Relaxed structures: MnFeHfSi2

In MnFeHfSi2, every Si atom was replaced by Ga, Ge or Sn. Each began in the structure of MnFeHfSi2, and the atoms and the lattice relaxed within its symmetry.

MnFeHfSi2 (I-4m2), spin-polarized, relaxed in LDA (our DFT code):
{"group": "I-4m2", "cell": {"a": 3.677, "c": 9.757}, "sites": [["Fe", "2d", 0, 0.5, 0.75], ["Hf", "2a", 0, 0, 0], ["Mn", "2c", 0, 0.5, 0.25], ["Si", "4e", 0, 0, 0.3821]]}

MnFeHfSi2 (I-4m2), spin-polarized, relaxed in HSE06 (our DFT code) (doubtful):
{"group": "I-4m2", "cell": {"a": 3.709, "c": 10.777}, "sites": [["Fe", "2d", 0, 0.5, 0.75], ["Hf", "2a", 0, 0, 0], ["Mn", "2c", 0, 0.5, 0.25], ["Si", "4e", 0, 0, 0.3941]]}

MnFeHfGa2 (I-4m2), spin-polarized, unstable to distortion according to a learned potential, relaxed in LDA (our DFT code):
{"group": "I-4m2", "cell": {"a": 3.631, "c": 10.774}, "sites": [["Fe", "2d", 0, 0.5, 0.75], ["Ga", "4e", 0, 0, 0.3906], ["Hf", "2a", 0, 0, 0], ["Mn", "2c", 0, 0.5, 0.25]]}

MnFeHfGa2 (I-4m2), spin-polarized, unstable to distortion according to a learned potential, relaxed in r2SCAN (our DFT code):
{"group": "I-4m2", "cell": {"a": 3.701, "c": 11.269}, "sites": [["Fe", "2d", 0, 0.5, 0.75], ["Ga", "4e", 0, 0, 0.3939], ["Hf", "2a", 0, 0, 0], ["Mn", "2c", 0, 0.5, 0.25]]}

MnFeHfGa2 (I-4m2), spin-polarized, unstable to distortion according to a learned potential, relaxed in HSE06 (our DFT code) (doubtful):
{"group": "I-4m2", "cell": {"a": 3.792, "c": 11.537}, "sites": [["Fe", "2d", 0, 0.5, 0.75], ["Ga", "4e", 0, 0, 0.3974], ["Hf", "2a", 0, 0, 0], ["Mn", "2c", 0, 0.5, 0.25]]}

MnFeHfGe2 (I-4m2), spin-polarized, relaxed in LDA (our DFT code):
{"group": "I-4m2", "cell": {"a": 3.71, "c": 10.262}, "sites": [["Fe", "2d", 0, 0.5, 0.75], ["Ge", "4e", 0, 0, 0.3841], ["Hf", "2a", 0, 0, 0], ["Mn", "2c", 0, 0.5, 0.25]]}

MnFeHfGe2 (I-4m2), spin-polarized, relaxed in r2SCAN (our DFT code) (doubtful):
{"group": "I-4m2", "cell": {"a": 3.75, "c": 10.986}, "sites": [["Fe", "2d", 0, 0.5, 0.75], ["Ge", "4e", 0, 0, 0.391], ["Hf", "2a", 0, 0, 0], ["Mn", "2c", 0, 0.5, 0.25]]}

MnFeHfGe2 (I-4m2), spin-polarized, relaxed in HSE06 (our DFT code) (doubtful):
{"group": "I-4m2", "cell": {"a": 3.775, "c": 11.215}, "sites": [["Fe", "2d", 0, 0.5, 0.75], ["Ge", "4e", 0, 0, 0.3936], ["Hf", "2a", 0, 0, 0], ["Mn", "2c", 0, 0.5, 0.25]]}

MnFeHfSn2 (I-4m2), spin-polarized, unstable to distortion according to a learned potential, relaxed in LDA (our DFT code):
{"group": "I-4m2", "cell": {"a": 3.793, "c": 12.147}, "sites": [["Fe", "2d", 0, 0.5, 0.75], ["Hf", "2a", 0, 0, 0], ["Mn", "2c", 0, 0.5, 0.25], ["Sn", "4e", 0, 0, 0.3879]]}

MnFeHfSn2 (I-4m2), spin-polarized, unstable to distortion according to a learned potential, relaxed in r2SCAN (our DFT code):
{"group": "I-4m2", "cell": {"a": 3.889, "c": 12.668}, "sites": [["Fe", "2d", 0, 0.5, 0.75], ["Hf", "2a", 0, 0, 0], ["Mn", "2c", 0, 0.5, 0.25], ["Sn", "4e", 0, 0, 0.3913]]}

MnFeHfSn2 (I-4m2), spin-polarized, unstable to distortion according to a learned potential, relaxed in HSE06 (our DFT code):
{"group": "I-4m2", "cell": {"a": 3.92, "c": 12.822}, "sites": [["Fe", "2d", 0, 0.5, 0.75], ["Hf", "2a", 0, 0, 0], ["Mn", "2c", 0, 0.5, 0.25], ["Sn", "4e", 0, 0, 0.3934]]}

MnFeHfGa2 (I-4m2), held on the lattice of MnFeHfSi2, spin-polarized, relaxed in PBEsol (VASP):
{"group": "I-4m2", "cell": {"a": 3.695, "c": 9.931}, "sites": [["Fe", "2d", 0, 0.5, 0.75], ["Ga", "4e", 0, 0, 0.3875], ["Hf", "2a", 0, 0, 0], ["Mn", "2c", 0, 0.5, 0.25]]}

MnFeHfGa2 (I-4m2), held on the lattice of MnFeHfSi2, spin-polarized, relaxed in LDA (our DFT code):
{"group": "I-4m2", "cell": {"a": 3.677, "c": 9.756}, "sites": [["Fe", "2d", 0, 0.5, 0.75], ["Ga", "4e", 0, 0, 0.3865], ["Hf", "2a", 0, 0, 0], ["Mn", "2c", 0, 0.5, 0.25]]}

MnFeHfGa2 (I-4m2), held on the lattice of MnFeHfSi2, spin-polarized, relaxed in r2SCAN (our DFT code):
{"group": "I-4m2", "cell": {"a": 3.671, "c": 10.492}, "sites": [["Fe", "2d", 0, 0.5, 0.75], ["Ga", "4e", 0, 0, 0.3912], ["Hf", "2a", 0, 0, 0], ["Mn", "2c", 0, 0.5, 0.25]]}

MnFeHfGa2 (I-4m2), held on the lattice of MnFeHfSi2, spin-polarized, relaxed in HSE06 (our DFT code) (doubtful):
{"group": "I-4m2", "cell": {"a": 3.709, "c": 10.777}, "sites": [["Fe", "2d", 0, 0.5, 0.75], ["Ga", "4e", 0, 0, 0.3951], ["Hf", "2a", 0, 0, 0], ["Mn", "2c", 0, 0.5, 0.25]]}
